Relaxed structures: Hg2Zn4S5Se

One point defect at a time was put into Hg2Zn4S5Se: Zn vacancy (site 1 of 4); Hg vacancy (next to 3 S and 1 Se). The perfect cell has 36 atoms. Its lattice was held, and the atoms relaxed.

Hg2Zn4S5Se (Cm), relaxed in PBEsol (VASP):
{"group": "Cm", "cell": {"a": 6.807, "b": 3.93, "c": 19.622, "beta": 96.64}, "sites": [["Hg", "2a", 0.2248, 0, 0.6726], ["Hg", "2a", 0.4405, 0, 0.3217], ["S", "2a", 0.0764, 0.5, 0.7277], ["S", "2a", 0.1794, 0.5, 0.038], ["S", "2a", 0.2923, 0.5, 0.3771], ["S", "2a", 0.3971, 0, 0.1929], ["S", "2a", 0.4611, 0.5, 0.882], ["Se", "2a", 0.1791, 0, 0.5387], ["Zn", "2a", 0.0004, 0, 0.0011], ["Zn", "2a", 0.1159, 0.5, 0.8459], ["Zn", "2a", 0.2184, 0.5, 0.157], ["Zn", "2a", 0.3312, 0.5, 0.495]]}

A neutral Zn vacancy (site 1 of 4) in Hg2Zn4S5Se (Cm), 36-atom cell, relaxed in PBEsol (VASP):
35
Lattice="5.8949 -3.4034 0 5.8949 3.4034 0 -1.965 1.1345 19.4904" pbc="T T T"
Zn 0.001 0.004 0.03
Zn 3.927 -0.003 0.03
Zn 7.865 -0.003 0.026
S 5.896 1.134 0.746
S 3.93 -2.27 0.767
S 1.966 1.134 0.767
Zn 3.928 -2.268 3.109
Zn 1.964 1.136 3.109
Zn 5.893 1.135 3.077
S 5.894 -1.127 3.815
S 3.935 2.266 3.815
S 7.853 2.266 3.815
Hg 5.894 -0.982 6.352
Hg 4.06 2.194 6.353
Hg 7.727 2.194 6.352
S 3.929 -2.268 7.355
S 1.963 1.135 7.355
S 5.894 1.135 7.65
Zn 3.926 -2.266 9.684
Zn 1.961 1.136 9.684
Se 4.068 0.084 10.411
Se 7.715 0.083 10.411
Se 5.891 3.242 10.411
Hg 0.001 0.046 12.961
Hg 3.89 -0.024 12.961
Hg 7.905 -0.026 12.96
S 5.897 -1.115 14.134
S 3.949 2.258 14.137
S 7.844 2.258 14.134
Zn 1.971 -1.134 16.454
Zn 5.898 -1.14 16.454
Zn 3.929 2.269 16.458
S 3.932 -2.268 17.18
S 1.966 1.132 17.18
S 5.898 1.132 17.176

A neutral Hg vacancy (next to 3 S and 1 Se) in Hg2Zn4S5Se (Cm), 36-atom cell, relaxed in PBEsol (VASP):
35
Lattice="5.8949 -3.4034 0 5.8949 3.4034 0 -1.965 1.1345 19.4904" pbc="T T T"
S 3.925 -2.266 0.701
S 1.965 1.129 0.701
S 5.9 1.137 0.701
Zn 3.927 -2.267 3.027
Zn 1.963 1.134 3.027
Zn 5.894 1.136 3.027
S 1.964 -1.134 3.766
S 5.894 -1.134 3.762
S 3.929 2.269 3.762
Hg 1.958 -1.13 6.293
Hg 5.894 -1.14 6.288
Hg 3.935 2.273 6.288
S 3.926 -2.267 7.392
S 1.968 1.138 7.392
S 5.893 1.13 7.392
Zn 3.981 -2.298 9.733
Zn 1.914 1.106 9.733
Zn 5.894 1.193 9.733
Se 3.929 0 10.596
Se 7.86 0 10.596
Se 0 0 10.698
Hg 3.931 -0.001 13.438
Hg 7.861 -0.001 13.438
S 5.896 -1.432 14.049
S 1.709 -0.987 14.049
S 4.188 2.417 14.049
Zn 5.897 -1.16 16.347
Zn 1.946 -1.123 16.346
Zn 3.953 2.28 16.347
S 3.911 -2.258 17.112
S 1.986 1.145 17.113
S 5.896 1.111 17.113
Zn 3.922 -2.264 19.438
Zn 1.973 1.139 19.439
Zn 5.895 1.126 19.439
